BaSc2B2O7 (R32)

BaSc2B2O7 was derived from BaAl2B2O7 (R32) by replacing Al by Sc.

Structure relaxed by PBE in the program VASP. Also run on that structure: the hybrid HSE06 (VASP).

Computing times, on virtual CPUs of a shared server
Method | k-points | One run
PBE (VASP) | 5×5×5 | 3.3 min on 1 CPU
HSE06 (VASP) | 3×3×3 | 6.3 min on 6 CPUs
One run is the wall time to compute the 12-atom cell from scratch, at fixed geometry with those k-points, plus any analysis of its bands, orbitals and charges, which differs between methods.

Band gap (eV): PBE gives 4.24, HSE06 gives 5.77
Formation energy (eV/atom): PBE gives −2.992
Volume per atom (Å³): PBE gives 18.08
Mean static permittivity: PBE gives 6.8
Bulk modulus (GPa): PBE gives 69
Harmonic-mean electron mass (m_e): PBE gives 0.632
Mean electronic permittivity: PBE gives 2.77
Shear modulus (GPa): PBE gives 17
Debye temperature from elasticity (K): PBE gives 315

In PBE the gap is direct; the valence edge is mainly O p; the conduction edge is mainly O s, Sc d and Sc s.

At 0 K, PBE finds no imaginary vibration at the zone centre.

The crystal is trigonal (R32). Its primitive cell in fractional coordinates:
a, b, c = 5.295, 5.295, 9.444 Å; α, β, γ = 106.28°, 106.28°, 60°
B 0.2692 0.2692 0.8075
B 0.7308 0.7308 0.1925
O 0.6751 0.4995 0.1887
O 0.0141 0.6751 0.1887
O 0.4995 0.0141 0.1887
O 0.5 0.5 0.5
O 0.3249 0.9859 0.8113
O 0.5005 0.3249 0.8113
O 0.9859 0.5005 0.8113
Sc 0.4291 0.4291 0.2872
Sc 0.5709 0.5709 0.7128
Ba 0 0 0

Ba has 6 O at 2.77 Å; Sc has 4 O at 1.90 to 2.02 Å; B has 3 O at 1.39 Å.